Relaxed structures: SnMoS4

In SnMoS4, one S atom in 16 (next to 2 Mo and 1 Sn) was replaced by As or Br. All runs used one cell of 24 atoms, in which the atoms and the lattice relaxed.

As substituting for S (next to 2 Mo and 1 Sn) in SnMoS4 (Pmmn), 1 in 16, relaxed in PBE+D3(BJ) (VASP):
24
Lattice="-6.7697 0 0 3.3849 -0.0296 6.3714 0 11.3279 -0.0608" pbc="T T T"
Sn -3.392 0.067 0.56
Sn 0.007 0.067 0.56
S -3.377 7.192 0.573
S -0.007 7.192 0.573
S -3.453 3.991 0.797
S 0.069 3.991 0.797
Mo -3.281 5.718 2.452
Mo -0.104 5.718 2.452
S -3.383 9.854 2.805
S -0.002 9.854 2.805
S -3.439 1.518 2.925
S 0.054 1.518 2.925
S -1.692 4.168 3.382
S 1.692 6.895 3.473
S -1.692 7.197 3.458
As 1.692 4.286 3.571
Mo 1.692 11.282 3.75
Mo -1.692 0.028 3.789
S -1.692 9.808 5.54
S -1.692 1.582 5.589
S 1.692 1.566 5.61
S 1.692 9.784 5.596
Sn -1.692 5.539 5.702
Sn 1.692 5.437 6.103

Br substituting for S (next to 2 Mo and 1 Sn) in SnMoS4 (Pmmn), 1 in 16, relaxed in PBE+D3(BJ) (VASP):
24
Lattice="-6.7192 0 0 3.3596 0.0661 6.2596 0 11.7772 0.122" pbc="T T T"
S -3.335 4.462 0.695
S -0.025 4.462 0.695
Sn -3.362 11.713 0.66
Sn 0.002 11.713 0.66
S -3.387 7.612 0.886
S 0.027 7.612 0.886
Mo -3.314 5.92 2.608
Mo -0.045 5.92 2.608
S -3.347 1.481 2.774
S -0.013 1.481 2.774
S -3.365 10.235 2.943
S 0.006 10.235 2.943
Br 1.68 4.195 3.522
S -1.68 4.432 3.495
S 1.68 7.334 3.539
S -1.68 7.469 3.502
Mo -1.68 11.752 3.807
Mo 1.68 11.764 3.805
S -1.68 1.554 5.506
S 1.68 1.55 5.515
S -1.68 10.207 5.645
S 1.68 10.215 5.642
Sn -1.68 6.119 5.764
Sn 1.68 6.237 5.95
